Relaxed structures: Ga6NP2As3

In Ga6NP2As3, one Ga atom in 12 (site 6 of 6) was replaced by Al, Zn or In. All runs used one cell of 24 atoms, in which the atoms and the lattice relaxed.

Ga6NP2As3 (Pm), relaxed in LDA (GPAW):
{"group": "Pm", "cell": {"a": 6.598, "b": 3.809, "c": 9.295, "beta": 90.26}, "sites": [["As", "1a", 0.159, 0, 0.0678], ["As", "1a", 0.5008, 0, 0.7481], ["As", "1a", 0.8417, 0, 0.4305], ["Ga", "1a", 0.1683, 0, 0.3257], ["Ga", "1a", 0.5063, 0, 0.0046], ["Ga", "1a", 0.8714, 0, 0.6885], ["Ga", "1b", 0.2912, 0.5, 0.676], ["Ga", "1b", 0.6635, 0.5, 0.3408], ["Ga", "1b", 0.9946, 0.5, 0.9646], ["N", "1b", 0.0011, 0.5, 0.7497], ["P", "1b", 0.3259, 0.5, 0.4187], ["P", "1b", 0.6762, 0.5, 0.085]]}

Ga6NP2As3 (Pm), relaxed in r2SCAN+rVV10+SOC (our DFT code):
{"group": "Pm", "cell": {"a": 6.604, "b": 3.819, "c": 9.307, "beta": 90.2}, "sites": [["As", "1b", 0.159, 0.5, 0.0682], ["As", "1b", 0.4998, 0.5, 0.7491], ["As", "1b", 0.8416, 0.5, 0.4297], ["Ga", "1a", 0.291, 0, 0.6757], ["Ga", "1a", 0.6636, 0, 0.34], ["Ga", "1a", 0.9951, 0, 0.9643], ["Ga", "1b", 0.1693, 0.5, 0.3262], ["Ga", "1b", 0.5065, 0.5, 0.0053], ["Ga", "1b", 0.8699, 0.5, 0.6879], ["N", "1a", 0.0027, 0, 0.7508], ["P", "1a", 0.3261, 0, 0.4182], ["P", "1a", 0.6755, 0, 0.0844]]}

Al substituting for Ga (site 6 of 6) in Ga6NP2As3 (Pm), 1 in 12, relaxed in r2SCAN (our DFT code):
24
Lattice="6.6296 3.8315 0.0088 -6.6296 3.8315 -0.0088 0.0124 -3.8315 9.3433" pbc="T T T"
Ga -0.034 0.002 0.337
Ga -0.034 3.83 0.337
N 0.024 0 2.329
As -3.314 1.916 2.328
As 3.315 1.916 2.345
N 0.024 3.832 2.329
Ga -0.867 1.916 2.92
Ga -0.862 5.747 2.92
Ga 1.936 -0.002 3.03
Ga 1.936 3.834 3.03
As -1.035 1.916 5.331
As 5.586 1.916 5.34
P 2.176 -0.005 5.437
P 2.176 3.837 5.437
Ga -2.218 0.004 6.168
Ga -2.218 3.827 6.168
Ga 1.131 -1.916 6.295
Al 1.143 1.916 6.291
P -2.143 -0.002 8.556
P 4.486 0.002 8.565
As 1.065 -1.916 8.706
As 1.052 1.916 8.701
Ga -3.262 1.916 9.29
Ga 3.358 1.916 9.293

Al substituting for Ga (site 6 of 6) in Ga6NP2As3 (Pm), 1 in 12, relaxed in PBEsol (our DFT code):
24
Lattice="6.6185 3.825 0.0106 -6.6185 3.825 -0.0106 0.015 -3.825 9.3252" pbc="T T T"
Ga -0.038 0.004 0.34
Ga -0.038 3.821 0.34
N 0.019 0 2.328
As -3.305 1.912 2.326
As 3.313 1.912 2.349
N 0.019 3.825 2.328
Ga -0.857 1.912 2.909
Ga -0.851 5.737 2.909
Ga 1.928 -0.003 3.021
Ga 1.928 3.828 3.021
As -1.029 1.912 5.317
As 5.579 1.912 5.329
P 2.174 -0.008 5.423
P 2.174 3.833 5.423
Ga -2.214 0.005 6.153
Ga -2.214 3.82 6.153
Ga 1.131 -1.912 6.286
Al 1.148 1.912 6.281
P -2.135 -0.002 8.536
P 4.484 0.002 8.547
As 1.065 -1.912 8.694
As 1.048 1.912 8.691
Ga -3.251 1.912 9.271
Ga 3.355 1.912 9.273

Al substituting for Ga (site 6 of 6) in Ga6NP2As3 (Pm), 1 in 12, relaxed in r2SCAN+rVV10+SOC (our DFT code):
24
Lattice="6.6053 3.8205 0.0097 -6.6053 3.8205 -0.0097 0.0136 -3.8205 9.3144" pbc="T T T"
Ga -0.036 0.002 0.338
Ga -0.036 3.818 0.338
N 0.02 0 2.324
As -3.3 1.91 2.322
As 3.305 1.91 2.342
N 0.02 3.82 2.324
Ga -0.86 1.91 2.907
Ga -0.855 5.731 2.908
Ga 1.928 -0.003 3.021
Ga 1.928 3.823 3.021
As -1.029 1.91 5.31
As 5.567 1.91 5.321
P 2.169 -0.006 5.42
P 2.169 3.827 5.42
Ga -2.207 0.005 6.145
Ga -2.207 3.816 6.145
Ga 1.129 -1.91 6.279
Al 1.141 1.91 6.274
P -2.135 -0.002 8.526
P 4.47 0.002 8.536
As 1.06 -1.91 8.682
As 1.045 1.91 8.678
Ga -3.248 1.91 9.261
Ga 3.347 1.91 9.264

Al substituting for Ga (site 6 of 6) in Ga6NP2As3 (Pm), 1 in 12, relaxed in LDA (CP2K):
24
Lattice="6.577 3.7997 0.0077 -6.577 3.7997 -0.0077 0.0109 -3.7997 9.2651" pbc="T T T"
Ga -0.038 0.003 0.332
Ga -0.038 3.797 0.332
N 0.019 0 2.313
As -3.284 1.9 2.314
As 3.293 1.9 2.332
N 0.019 3.8 2.313
Ga -0.853 1.9 2.892
Ga -0.848 5.7 2.891
Ga 1.921 -0.003 3.005
Ga 1.921 3.802 3.005
As -1.024 1.9 5.286
As 5.54 1.9 5.292
P 2.156 -0.004 5.39
P 2.156 3.804 5.39
Ga -2.203 0.005 6.114
Ga -2.203 3.795 6.114
Ga 1.121 -1.9 6.243
Al 1.133 1.9 6.239
P -2.127 -0.002 8.483
P 4.45 0.002 8.491
As 1.055 -1.9 8.636
As 1.039 1.9 8.629
Ga -3.235 1.9 9.214
Ga 3.329 1.9 9.214

Zn substituting for Ga (site 6 of 6) in Ga6NP2As3 (Pm), 1 in 12, relaxed in r2SCAN (our DFT code):
24
Lattice="6.6138 3.8094 -0.0247 -6.6138 3.8094 0.0247 -0.0347 -3.8094 9.3632" pbc="T T T"
Ga -0.032 -0.009 0.355
Ga -0.032 3.818 0.355
N 0.007 0.005 2.344
As -3.308 1.905 2.333
As 3.297 1.905 2.326
N 0.007 3.805 2.344
Ga -0.875 5.714 2.939
Ga -0.871 1.905 2.955
Ga 1.914 -0.01 3.053
Ga 1.914 3.819 3.053
As 5.539 1.905 5.324
P 2.132 0.002 5.428
As -1.015 1.905 5.356
P 2.132 3.807 5.428
Ga -2.251 0.026 6.178
Ga -2.251 3.783 6.178
Ga 1.112 -1.905 6.291
Zn 1.164 1.905 6.321
P 4.425 0.002 8.541
P -2.188 -0.002 8.566
As 1.002 -1.905 8.704
As 0.975 1.905 8.695
Ga -3.309 1.905 9.323
Ga 3.289 1.905 9.283

Zn substituting for Ga (site 6 of 6) in Ga6NP2As3 (Pm), 1 in 12, relaxed in PBEsol (our DFT code):
24
Lattice="6.6077 3.7962 -0.0282 -6.6077 3.7962 0.0282 -0.0396 -3.7962 9.3456" pbc="T T T"
Ga -0.039 -0.009 0.36
Ga -0.039 3.805 0.36
N 0.001 0.004 2.343
As -3.303 1.898 2.336
As 3.295 1.898 2.325
N 0.001 3.792 2.343
Ga -0.863 1.898 2.944
Ga -0.865 5.694 2.925
Ga 1.902 -0.01 3.045
Ga 1.902 3.806 3.045
As -1.002 1.898 5.348
As 5.531 1.898 5.306
P 2.126 0.005 5.418
P 2.126 3.791 5.418
Ga -2.254 0.03 6.165
Ga -2.254 3.766 6.165
Ga 1.106 -1.898 6.28
Zn 1.168 1.898 6.31
P -2.186 -0.001 8.547
P 4.421 0.001 8.519
As 0.992 -1.898 8.689
As 0.966 1.898 8.673
Ga -3.312 1.898 9.308
Ga 3.28 1.898 9.263

Zn substituting for Ga (site 6 of 6) in Ga6NP2As3 (Pm), 1 in 12, relaxed in r2SCAN+rVV10+SOC (our DFT code):
24
Lattice="6.5918 3.7948 -0.0236 -6.5918 3.7948 0.0236 -0.0331 -3.7948 9.3341" pbc="T T T"
Ga -0.036 -0.009 0.355
Ga -0.036 3.803 0.355
N 0.004 0.004 2.339
As -3.294 1.897 2.327
As 3.288 1.897 2.322
N 0.004 3.791 2.339
Ga -0.866 1.897 2.943
Ga -0.869 5.692 2.927
Ga 1.907 -0.01 3.044
Ga 1.907 3.805 3.044
As -1.005 1.897 5.337
As 5.523 1.897 5.305
P 2.127 0.003 5.412
P 2.127 3.792 5.412
Ga -2.241 0.027 6.156
Ga -2.241 3.767 6.156
Ga 1.109 -1.897 6.275
Zn 1.162 1.897 6.305
P -2.179 -0.002 8.535
P 4.413 0.002 8.512
As 0.998 -1.897 8.679
As 0.971 1.897 8.669
Ga -3.297 1.897 9.294
Ga 3.278 1.897 9.254

Zn substituting for Ga (site 6 of 6) in Ga6NP2As3 (Pm), 1 in 12, relaxed in LDA (CP2K):
24
Lattice="6.5608 3.7754 -0.0274 -6.5608 3.7754 0.0274 -0.0385 -3.7754 9.2888" pbc="T T T"
Ga -0.037 -0.01 0.352
Ga -0.037 3.785 0.352
N 0.002 0.003 2.328
As -3.28 1.888 2.321
As 3.271 1.888 2.312
N 0.002 3.772 2.328
Ga -0.858 1.888 2.926
Ga -0.861 5.663 2.909
Ga 1.897 -0.011 3.029
Ga 1.897 3.786 3.029
As -0.997 1.888 5.316
As 5.489 1.888 5.275
P 2.11 0.005 5.386
P 2.11 3.77 5.386
Ga -2.237 0.029 6.13
Ga -2.237 3.746 6.13
Ga 1.098 -1.888 6.241
Zn 1.161 1.888 6.268
P -2.173 -0.001 8.497
P 4.388 0.001 8.47
As 0.984 -1.888 8.634
As 0.96 1.888 8.616
Ga 3.257 1.888 9.209
Ga -3.288 1.888 9.253

In substituting for Ga (site 6 of 6) in Ga6NP2As3 (Pm), 1 in 12, relaxed in r2SCAN (our DFT code):
24
Lattice="6.656 3.8677 0.0122 -6.656 3.8677 -0.0122 0.0173 -3.8677 9.4134" pbc="T T T"
Ga -0.044 0.032 0.362
Ga -0.044 3.836 0.362
As -3.307 1.934 2.331
As 3.326 1.934 2.348
N 0.025 0.034 2.356
N 0.025 3.833 2.356
Ga -0.857 1.934 2.939
Ga -0.879 5.802 2.949
Ga 1.954 -0.009 3.026
Ga 1.954 3.877 3.026
As -1.134 1.934 5.327
P 2.223 -0.076 5.425
As 5.608 1.934 5.386
P 2.223 3.944 5.425
Ga -2.225 0.003 6.204
Ga -2.225 3.865 6.204
Ga 1.149 -1.934 6.324
In 1.144 1.934 6.402
P -2.154 0 8.607
P 4.502 0 8.619
As 1.072 -1.934 8.754
As 1.061 1.934 8.945
Ga -3.269 1.934 9.348
Ga -3.248 -1.934 9.363

In substituting for Ga (site 6 of 6) in Ga6NP2As3 (Pm), 1 in 12, relaxed in PBEsol (our DFT code):
24
Lattice="6.6431 3.8582 0.013 -6.6431 3.8582 -0.013 0.0184 -3.8582 9.3931" pbc="T T T"
Ga -0.049 0.033 0.364
Ga -0.049 3.826 0.364
As -3.296 1.929 2.335
N 0.02 0.031 2.354
As 3.324 1.929 2.353
N 0.02 3.827 2.354
Ga -0.843 1.929 2.926
Ga -0.861 5.787 2.93
Ga 1.945 -0.009 3.016
Ga 1.945 3.867 3.016
As -1.132 1.929 5.312
P 2.216 -0.075 5.411
As 5.598 1.929 5.368
P 2.216 3.933 5.411
Ga -2.223 0 6.19
Ga -2.223 3.858 6.19
Ga 1.145 -1.929 6.314
In 1.14 1.929 6.391
P -2.145 0.001 8.586
P 4.498 -0.001 8.599
As 1.07 -1.929 8.737
As 1.061 1.929 8.929
Ga -3.236 -1.929 9.344
Ga -3.26 1.929 9.331

In substituting for Ga (site 6 of 6) in Ga6NP2As3 (Pm), 1 in 12, relaxed in LDA (GPAW):
24
Lattice="6.6203 3.8384 0.016 -6.6203 3.8384 -0.016 0.0225 -3.8384 9.3622" pbc="T T T"
Ga -0.051 0.027 0.356
Ga -0.051 3.811 0.356
As -3.28 1.919 2.333
N 0.012 0.022 2.354
As 3.319 1.919 2.354
N 0.012 3.817 2.354
Ga -0.839 1.919 2.914
Ga -0.849 5.758 2.915
Ga 1.943 -0.009 3.01
Ga 1.943 3.847 3.01
As -1.112 1.919 5.292
As 5.582 1.919 5.343
P 2.206 -0.066 5.398
P 2.206 3.905 5.398
Ga -2.209 0 6.162
Ga -2.209 3.838 6.162
Ga 1.134 -1.919 6.302
In 1.137 1.919 6.368
P -2.132 0.003 8.552
P 4.489 -0.003 8.568
As 1.068 -1.919 8.715
As 1.065 1.919 8.884
Ga -3.223 -1.919 9.318
Ga -3.25 1.919 9.307

In substituting for Ga (site 6 of 6) in Ga6NP2As3 (Pm), 1 in 12, relaxed in r2SCAN+rVV10+SOC (our DFT code):
24
Lattice="6.6354 3.8515 0.0136 -6.6354 3.8515 -0.0136 0.0192 -3.8515 9.3832" pbc="T T T"
Ga -0.05 0.032 0.361
Ga -0.05 3.82 0.361
As -3.292 1.926 2.325
As 3.32 1.926 2.345
N 0.022 0.031 2.351
N 0.022 3.821 2.351
Ga -0.851 1.926 2.929
Ga -0.869 5.777 2.935
Ga 1.947 -0.009 3.016
Ga 1.947 3.861 3.016
As -1.123 1.926 5.309
P 2.218 -0.077 5.407
As 5.593 1.926 5.366
P 2.218 3.929 5.407
Ga -2.217 0.003 6.181
Ga -2.217 3.849 6.181
Ga 1.143 -1.926 6.308
In 1.144 1.926 6.386
P -2.145 0 8.576
P 4.491 0 8.589
As 1.069 -1.926 8.728
As 1.058 1.926 8.919
Ga -3.238 -1.926 9.332
Ga -3.258 1.926 9.318
